NaLaHf2O6 (Pmm2)

This crystal was derived from KLuHf2O6 (Pmm2; itself made from BaTiO3 by substitution) by replacing K by Na, then replacing Lu by La.

Structure relaxed by PBEsol in the program VASP. Also run on that structure: the hybrid HSE06@PBE (GPAW) and r2SCAN (VASP).

Computing times, on virtual CPUs of a shared server
Method | k-points | One run
PBEsol (VASP) | 7×3×6 | not given
r2SCAN (VASP) | 7×3×6 | not given
HSE06@PBE (GPAW) | 4×2×4 | 5.2 min on 4 CPUs
One run is the wall time to compute the 10-atom cell from scratch, at fixed geometry with those k-points, plus any analysis of its bands, orbitals and charges, which differs between methods.

A machine-learned potential finds that this structure, once disturbed, distorts and gains at least 51 meV per atom. In PBEsol, the conduction edge lies off the points of symmetry and was only roughly located, which at times puts the electron mass 10% or more off.

Property | Method and value
Band gap (eV) | PBEsol gives 3.67, HSE06@PBE gives 5.58, r2SCAN gives 4.30
Formation energy (eV/atom) | PBEsol gives −3.359
Volume per atom (Å³) | PBEsol gives 13.50
Harmonic-mean electron mass (m_e) | PBEsol gives 0.720

In PBEsol the gap is indirect; the valence edge is mainly O p; the conduction edge is mainly Hf d. The machine-learned potential MACE-MPA-0 has no result, as it relaxes the parent to another structure.

data_NaLaHf2O6
_symmetry_space_group_name_H-M 'Pmm2'
_symmetry_Int_Tables_number 25
_cell_length_a 4.043
_cell_length_b 8.197
_cell_length_c 4.074
_cell_angle_alpha 90
_cell_angle_beta 90
_cell_angle_gamma 90
loop_
_atom_site_label
_atom_site_fract_x
_atom_site_fract_y
_atom_site_fract_z
O1 0.5 0.2215 0.9539
O2 0 0 0.964
O3 0 0.2194 0.4362
O4 0 0.5 0.963
Na1 0.5 0.5 0.3414
La1 0.5 0 0.3823
Hf1 0 0.2541 0.9245

Na has 4 O at 2.54 to 2.78 Å; Hf has 6 O at 2.01 to 2.10 Å.